Cubic YSeCl from first principles

YSeCl was built from LaSeCl (F-43m) by replacing La by Y.

We optimised the atoms and lattice with plane-wave HSE06 in VASP, keeping the symmetry. We then ran G0W0@PBE (VASP) and PBEsol+SOC (GPAW) on the result. For comparison we relaxed it with r2SCAN (VASP).

Computing times, on virtual CPUs of a shared Intel Xeon server
Method | k-points | One run
HSE06 (VASP) | 4×4×4 | not given
r2SCAN (VASP) | 8×8×8 | not given
PBEsol+SOC (GPAW) | 8×8×8 | 34 s on 2 CPUs
rSCAN (GPAW) | 8×8×8 | 1.8 min on 2 CPUs
DD-r2SCANH (VASP) | 4×4×4 | not given
G0W0@PBE (VASP) | 6×6×6 | not given
evGW@r2SCAN (VASP) | 4×4×4 | not given
G0W0+BSE (VASP) | 7×7×7 | not given
One run is the wall time to compute the 3-atom cell from scratch, at fixed geometry with those k-points, plus any analysis of its bands, orbitals and charges, which differs between methods. One run of DD-r2SCANH (VASP) leaves out the run for its permittivity. Semilocal runs correct the energies, forces and stresses of HSE06 (VASP) for a coarse k-mesh, and a single run's time leaves them out. The time of a method with +BSE in its name includes its semilocal bands and screening, but not the run whose gap it borrows.

The G0W0@PBE gap is rough, as its basis and k-mesh aren't fully converged. Optical values are for the mean permittivity over polarisations, from direct transitions, broadened by 0.1 eV or more, and lack excitons, local fields and phonons. They have a k-mesh of their own (22×22×22), which can leave them a few per cent off. For G0W0@PBE they come from the transitions of r2SCAN, all moved by the difference between the direct gaps, which can jump by a few tenths of an eV where that gap changes its k-point or its bands. For HSE06 they come from its own bands, often on a coarser mesh. The onset of absorption is not the band gap. In tests on known crystals, it was typically 23% too low in PBEsol and 8% too low in r2SCAN, but 9% too high with the hybrid HSE06. In tests on transparent crystals, the index at 589 nm was typically 11% too high in PBEsol and 6% too high in r2SCAN, and 3 or 4% off with the hybrid HSE06. The HSE06 k-mesh is coarse, which can put its gap about 0.05 eV off.

Band gap (eV): HSE06 gives 3.43, G0W0@PBE gives 3.73, r2SCAN gives 2.87, PBEsol+SOC gives 2.27
Formation energy (eV/atom): HSE06 gives −2.162, r2SCAN gives −2.254
Volume per atom (Å³): HSE06 gives 25.48, r2SCAN gives 25.62
Onset of strong absorption (10 per μm), in eV: HSE06 gives 4.16, G0W0@PBE gives 4.36, r2SCAN gives 3.53
Reflectance at 589 nm (%): HSE06 gives 16.3, G0W0@PBE gives 16.1, r2SCAN gives 18.7
Refractive index at 589 nm: HSE06 gives 2.35, G0W0@PBE gives 2.34, r2SCAN gives 2.52

In HSE06 the gap is direct; the valence edge is mainly Se p and Cl p; the conduction edge is mainly Y d and Y s. evGW@r2SCAN tends to overestimate gaps. The self-consistent evGW@r2SCAN in the program VASP gives a band gap of 4.30 eV. Excitons were added by the Bethe-Salpeter equation (G0W0+BSE, in VASP), on r2SCAN bands moved rigidly to the gap of G0W0@PBE. The equation's k-mesh and limited bands can put its refractive index 5% off, or 10% near the absorption edge. Too narrow a borrowed gap puts the excitons too low by as much, and an index too high. In G0W0+BSE, the mean refractive index at 589 nm is 2.53.

At 0 K, PBEsol in the program VASP finds no imaginary vibration at the zone centre.

The crystal is cubic (F-43m). Its primitive cell in JSON:
{"lattice_angstrom": [[0.0, 3.3682, 3.3682], [3.3682, 0.0, 3.3682], [3.3682, 3.3682, 0.0]], "species": ["Cl", "Se", "Y"], "fractional": [[0.25, 0.25, 0.25], [0.75, 0.75, 0.75], [0.0, 0.0, 0.0]]}

Y has 4 Cl at 2.92 and 4 Se at 2.92 Å.